Relaxed structures: HfTi3O8

In HfTi3O8, one Ti atom in 6 (site 2 of 3) was replaced by Nb or Sn. All runs used one cell of 24 atoms, in which the atoms and the lattice relaxed.

Nb substituting for Ti (site 2 of 3) in HfTi3O8 (P2), 1 in 6, spin-polarized, relaxed in r2SCAN (VASP):
24
Lattice="4.615 0 -4.9707 -4.7229 0 -5.0709 4.6689 5.5917 0.0501" pbc="T T T"
O 0.975 0.643 -9.231
O 3.51 4.933 -8.327
Hf -0.092 0.995 -7.47
Ti 2.254 3.709 -7.506
O 0.997 4.933 -6.685
O 1.267 2.199 -6.6
O 5.646 4.922 -6.626
O 3.365 3.455 -5.855
O 3.532 0.643 -5.781
O -1.175 0.655 -5.787
Ti -2.439 1.836 -5.046
Ti 2.331 1.836 -4.996
Nb -0.054 4.563 -5.021
Ti 4.615 4.564 -4.971
O 1.067 0.655 -4.255
O 1.184 3.446 -4.111
O 5.865 3.455 -4.087
O -1.375 2.199 -3.442
O 3.296 2.173 -3.374
O 3.583 4.922 -3.316
Hf -0.016 0.995 -2.572
Ti 2.307 3.749 -2.485
O 1.318 2.173 -1.596
O 3.431 3.446 -0.86

Nb substituting for Ti (site 2 of 3) in HfTi3O8 (P2), 1 in 6, spin-polarized, relaxed in PBEsol (VASP):
24
Lattice="4.6018 0 -4.9477 -4.7147 0 -5.0525 4.6583 5.57 0.0524" pbc="T T T"
O 0.965 0.636 -9.198
O 3.496 4.913 -8.293
Ti 2.244 3.688 -7.474
Hf -0.101 0.992 -7.44
O 0.993 4.913 -6.655
O 1.257 2.192 -6.57
O 5.636 4.895 -6.6
O -1.174 0.646 -5.755
O 3.35 3.448 -5.831
O 3.524 0.636 -5.749
Ti -2.433 1.832 -5.026
Ti 2.32 1.832 -4.974
Nb -0.056 4.552 -5
Ti 4.602 4.542 -4.948
O 1.061 0.646 -4.245
O 1.185 3.433 -4.09
O 5.853 3.448 -4.065
O -1.37 2.192 -3.43
O 3.287 2.169 -3.359
O 3.568 4.895 -3.296
Hf -0.012 0.992 -2.56
Ti 2.301 3.741 -2.474
O 1.315 2.169 -1.589
O 3.416 3.433 -0.857

Sn substituting for Ti (site 2 of 3) in HfTi3O8 (P2), 1 in 6, relaxed in r2SCAN (VASP):
24
Lattice="4.6168 0 -4.9664 -4.7281 0 -5.0699 4.6724 5.5785 0.0518" pbc="T T T"
O 0.989 0.652 -9.19
O 3.478 4.932 -8.27
Ti 2.253 3.739 -7.501
Hf -0.094 1.028 -7.45
O 1.028 4.932 -6.733
O 1.272 2.211 -6.588
O 5.658 4.896 -6.612
O 3.372 3.445 -5.86
O -1.168 0.614 -5.771
O 3.517 0.652 -5.812
Ti -2.405 1.843 -5.062
Ti 2.294 1.843 -4.974
Ti 4.617 4.532 -4.966
Sn -0.056 4.62 -5.018
O 1.057 0.614 -4.266
O 1.226 3.36 -4.073
O 5.862 3.445 -4.072
O -1.383 2.211 -3.448
O 3.307 2.171 -3.376
O 3.576 4.896 -3.321
Hf -0.017 1.028 -2.587
Ti 2.308 3.75 -2.483
O 1.309 2.171 -1.59
O 3.391 3.36 -0.894

Sn substituting for Ti (site 2 of 3) in HfTi3O8 (P2), 1 in 6, relaxed in PBEsol (VASP):
24
Lattice="4.6114 0 -4.9405 -4.7332 0 -5.0534 4.6723 5.5575 0.0564" pbc="T T T"
O 0.978 0.648 -9.141
O 3.221 2.21 -8.384
O 3.467 4.922 -8.223
Ti 2.245 3.729 -7.467
Hf -0.108 1.039 -7.408
O 1.023 4.922 -6.712
O 1.268 2.21 -6.551
O 5.647 4.881 -6.579
O 3.511 0.648 -5.794
O 3.367 3.43 -5.838
O -1.178 0.6 -5.738
Ti -2.414 1.826 -5.043
Ti 2.292 1.826 -4.951
Sn -0.061 4.594 -4.997
Ti 4.611 4.5 -4.941
O 1.057 0.6 -4.256
O 1.22 3.334 -4.044
O 5.856 3.43 -4.043
O 3.3 2.167 -3.365
O 3.576 4.881 -3.302
Hf -0.014 1.039 -2.586
Ti 2.306 3.75 -2.47
O 1.311 2.167 -1.575
O 3.391 3.334 -0.897
